Sr8Cd2In2Sn3Si (Fmm2)

Sr8Cd2In2Sn3Si was derived from Sr2InSi (Amm2) by making a 1 + 1 superlattice of In and Cd (001) planes (on the ordered crystal's own axes), then replacing 75% of the Si by Sn in an ordered pattern.

r2SCAN: meta-GGA DFT (VASP), gave the structure
PBEsol: plane-wave DFT (VASP), relaxed for itself
PET-OMAD-S: machine-learned potential, relaxed for itself

Computing times, on virtual CPUs of a shared Intel Xeon server
Method | k-points | One run
r2SCAN (VASP) | 5×5×5 | 6.8 min on 16 CPUs
PBEsol (VASP) | 5×5×5 | 3.7 min on 16 CPUs
HSE06 (VASP) | 3×3×3 | 27 min on 16 CPUs
PET-OMAD-S | n/a | under 1 s on 1 CPU
One run is the wall time to compute the 16-atom cell from scratch, at fixed geometry with those k-points, plus any analysis of its bands, orbitals and charges, which differs between methods.

Property | r2SCAN | PBEsol | PET-OMAD-S
Formation energy (eV/atom) | −0.590 | −0.508 | −0.514
Volume per atom (Å³) | 34.68 | 33.35 | 33.13
Bulk modulus (GPa) | n/a | n/a | 31

It has no band gap in r2SCAN.

At 0 K, PET-OMAD-S finds no imaginary vibration in a supercell of 64 atoms. Its r2SCAN energy of mixing from Sr4CdInSi2 and Sr4CdInSn2 in the Pmm2 structure is +5 meV/atom.

data_Sr8Cd2In2Sn3Si
_symmetry_space_group_name_H-M 'Fmm2'
_symmetry_Int_Tables_number 42
_cell_length_a 9.308
_cell_length_b 9.732
_cell_length_c 24.502
_cell_angle_alpha 90
_cell_angle_beta 90
_cell_angle_gamma 90
loop_
_atom_site_label
_atom_site_fract_x
_atom_site_fract_y
_atom_site_fract_z
Sn1 0 0.2518 0.2823
Sn2 0 0 0.5306
Si1 0 0 0.0354
Sr1 0.25 0.25 0.4996
Sr2 0.2487 0 0.2492
Sr3 0 0 0.8932
Sr4 0 0 0.3888
Sr5 0 0.2563 0.139
Cd1 0.25 0.25 0.3543
In1 0.2375 0 0.103